RuRhNiAl3 (P4mm)

This crystal was modelled from RuIrNiAl3 (P4mm; itself made from RuAl by substitution) by replacing Ir by Rh.

Method
VASP relaxed the cell in PBE, with PBE PAW potentials (Al, Ni, Ru_pv, Rh_pv), a 450 eV cutoff, Gaussian smearing of 0.1 eV. A copy was also relaxed with the machine-learned potential MACE-MPA-0.

Computing times, on virtual CPUs of a shared server
Method | k-points | One run
PBE (VASP) | 14×14×5 | 95 s on 1 CPU
SCAN (VASP) | 14×14×5 | 5.9 min on 1 CPU
MACE-MPA-0 | n/a | under 1 s on 1 CPU
One run is the wall time to compute the 6-atom cell from scratch, at fixed geometry with those k-points, plus any analysis of its bands, orbitals and charges, which differs between methods.

The properties listed below are for a state with no moment on Ni. The plasma energy is the unscreened one, from the bands' slopes on the Fermi surface, which was sampled on a fine grid of its own, and not on the k-mesh. It is not the plasmon's energy, which is shifted by transitions between bands. Among metals that have been measured, Drude fits to optical data mostly come within 10% of such values for simple and noble metals. They are up to about 40% lower for transition metals and their compounds, and lower still for strongly correlated ones. The mean over directions is a root mean square. The product ρλ of resistivity and mean free path follows from the Fermi surface alone, which was sampled on a fine grid of its own, and not on the k-mesh. It assumes one mean free path λ for all electrons, and gives neither ρ nor λ by itself. The smaller it is, the less resistivity a thin film's or wire's surfaces add. As a guide to real films it is rough: among metals that have been measured, fits to resistivity against thickness match it for some, and are larger for most, at times tenfold. The mean over directions is a harmonic one, and can be far from the value in any one direction: here the values in the basal plane and along c differ by a factor of up to 1.8.

Structure
The crystal is tetragonal (P4mm). Its primitive cell in fractional coordinates:
a, b, c = 3.002, 3.002, 8.713 Å; α, β, γ = 90°, 90°, 90°
Al 0 0 0.9923
Al 0 0 0.3398
Al 0 0 0.6685
Ni 0.5 0.5 0.834
Ru 0.5 0.5 0.5063
Rh 0.5 0.5 0.1591

Properties
Formation energy (eV/atom): PBE gives −0.824, MACE-MPA-0 gives −0.824
Volume per atom (Å³): PBE gives 13.09, MACE-MPA-0 gives 13.09
Drude plasma energy (mean over directions), in eV: PBE gives 4.30
Resistivity times mean free path, ρλ (mean over directions), in 10⁻¹⁶ Ω m²: PBE gives 16.7

It has no band gap in PBE, and the states at the Fermi level are mainly Ru d and Ni d.

Stability
At 0 K, MACE-MPA-0 finds no imaginary vibration in a supercell of 24 atoms.